Relaxed structures: Ta3CN2

One point defect at a time was put into Ta3CN2: C vacancy; N vacancy; H interstitial. The perfect cell has 24 atoms. Its lattice was held, and the atoms relaxed.

A neutral C vacancy in Ta3CN2 (P-6m2), 24-atom cell, relaxed in PBE (VASP):
{"group": "P-6m2", "cell": {"a": 5.973, "c": 8.659}, "sites": [["C", "3j", 0.0022, 0.5011, 0], ["N", "2g", 0, 0, 0.3356], ["N", "6n", 0.002, 0.501, 0.3361], ["Ta", "1f", "2/3", "1/3", 0.5], ["Ta", "2i", "2/3", "1/3", 0.1645], ["Ta", "3k", 0.1659, 0.3318, 0.5], ["Ta", "6n", 0.1688, 0.3375, 0.1673]]}

A neutral N vacancy in Ta3CN2 (P-6m2), 24-atom cell, relaxed in PBE (VASP):
{"group": "P3m1", "cell": {"a": 5.973, "c": 8.659}, "sites": [["C", "1a", 0, 0, 0.0014], ["C", "3d", 0.0015, 0.5007, 0.9998], ["N", "1a", 0, 0, 0.6629], ["N", "3d", 0.0002, 0.5001, 0.6632], ["N", "3d", 0.0026, 0.5013, 0.3369], ["Ta", "1c", "2/3", "1/3", 0.1652], ["Ta", "1c", "2/3", "1/3", 0.499], ["Ta", "1c", "2/3", "1/3", 0.8351], ["Ta", "3d", 0.1657, 0.3314, 0.8358], ["Ta", "3d", 0.1681, 0.3363, 0.5015], ["Ta", "3d", 0.1683, 0.3366, 0.1628]]}

A neutral H interstitial in Ta3CN2 (P-6m2), 24-atom cell, relaxed in PBE (VASP):
{"group": "P3m1", "cell": {"a": 5.973, "c": 8.659}, "sites": [["C", "1c", "2/3", "1/3", 0.9968], ["C", "3d", 0.1677, 0.3354, 0.9974], ["H", "1a", 0, 0, 0.8417], ["N", "1c", "2/3", "1/3", 0.333], ["N", "1c", "2/3", "1/3", 0.6596], ["N", "3d", 0.1659, 0.3318, 0.3329], ["N", "3d", 0.1683, 0.3366, 0.6579], ["Ta", "1b", "1/3", "2/3", 0.1614], ["Ta", "1b", "1/3", "2/3", 0.4959], ["Ta", "1b", "1/3", "2/3", 0.8323], ["Ta", "3d", 0.3323, 0.1662, 0.1611], ["Ta", "3d", 0.3328, 0.1664, 0.4958], ["Ta", "3d", 0.3424, 0.1712, 0.8311]]}
